Relaxed structures: YbNi2SiGe

Shear strain was applied to YbNi2SiGe between [100] and [001]. The strain is the decrease of the right angle between them, in hundredths of a radian. Only the atoms relaxed in the strained cells.

YbNi2SiGe (I4mm), +2.25% shear strain between [100] and [001], relaxed in PBE (VASP):
{"group": "Cm", "cell": {"a": 10.443, "b": 4.028, "c": 4.028, "beta": 111.39}, "sites": [["Ge", "2a", 0.1254, 0.5, 0.6247], ["Ni", "2a", 0.2545, 0, 0.7606], ["Ni", "2a", 0.2545, 0.5, 0.2485], ["Si", "2a", 0.3658, 0, 0.3668], ["Yb", "2a", 0.4998, 0.5, 0.9994]]}

YbNi2SiGe (I4mm), +4.5% shear strain between [100] and [001], relaxed in PBE (VASP):
{"group": "Cm", "cell": {"a": 10.36, "b": 4.028, "c": 4.029, "beta": 110.28}, "sites": [["Ge", "2a", 0.1255, 0.5, 0.6245], ["Ni", "2a", 0.2545, 0.5, 0.2428], ["Ni", "2a", 0.2545, 0, 0.7663], ["Si", "2a", 0.3656, 0, 0.3673], ["Yb", "2a", 0.4998, 0.5, 0.9991]]}

YbNi2SiGe (I4mm), +6.75% shear strain between [100] and [001], relaxed in PBE (VASP):
{"group": "Cm", "cell": {"a": 10.278, "b": 4.028, "c": 4.03, "beta": 109.17}, "sites": [["Ge", "2a", 0.1256, 0.5, 0.6246], ["Ni", "2a", 0.2545, 0.5, 0.2375], ["Ni", "2a", 0.2546, 0, 0.7715], ["Si", "2a", 0.3655, 0, 0.3675], ["Yb", "2a", 0.4998, 0.5, 0.9988]]}
